Relaxed structures: Nb8C5N

Biaxial strain was applied to Nb8C5N in the (010) plane. Positive strain is tensile. Indices refer to the conventional cell of the ordered crystal (Cmmm). On the tetragonal axes of the simpler crystal in which C and N aren't told apart, (010) is of the type {001}. The atoms and the rest of the lattice relaxed, so that the only stress is the imposed one.

Nb8C5N (Cmmm), -0.5% biaxial strain in the (010) plane, relaxed in LDA (Quantum ESPRESSO):
{"group": "Cmmm", "cell": {"a": 6.171, "b": 8.802, "c": 6.176}, "sites": [["C", "2c", 0, 0.5, 0.5], ["C", "8m", 0.25, 0.25, 0.251], ["N", "2a", 0, 0, 0], ["Nb", "4i", 0, 0.2384, 0], ["Nb", "4j", 0, 0.2644, 0.5], ["Nb", "8o", 0.2474, 0.5, 0.2444]]}

Nb8C5N (Cmmm), -1% biaxial strain in the (010) plane, relaxed in LDA (Quantum ESPRESSO):
{"group": "Cmmm", "cell": {"a": 6.14, "b": 8.826, "c": 6.145}, "sites": [["C", "2c", 0, 0.5, 0.5], ["C", "8m", 0.25, 0.25, 0.2507], ["N", "2a", 0, 0, 0], ["Nb", "4i", 0, 0.2377, 0], ["Nb", "4j", 0, 0.2648, 0.5], ["Nb", "8o", 0.2479, 0.5, 0.2452]]}

Nb8C5N (Cmmm), -1.5% biaxial strain in the (010) plane, relaxed in LDA (Quantum ESPRESSO):
{"group": "Cmmm", "cell": {"a": 6.109, "b": 8.85, "c": 6.114}, "sites": [["C", "2c", 0, 0.5, 0.5], ["C", "8m", 0.25, 0.25, 0.2505], ["N", "2a", 0, 0, 0], ["Nb", "4i", 0, 0.2372, 0], ["Nb", "4j", 0, 0.2651, 0.5], ["Nb", "8o", 0.2483, 0.5, 0.2458]]}

Nb8C5N (Cmmm), -1.5% biaxial strain in the (010) plane, other dimensions held, relaxed in LDA (Quantum ESPRESSO):
{"group": "Cmmm", "cell": {"a": 6.109, "b": 8.775, "c": 6.114}, "sites": [["C", "2c", 0, 0.5, 0.5], ["C", "8m", 0.25, 0.25, 0.2508], ["N", "2a", 0, 0, 0], ["Nb", "4i", 0, 0.2386, 0], ["Nb", "4j", 0, 0.264, 0.5], ["Nb", "8o", 0.248, 0.5, 0.2452]]}
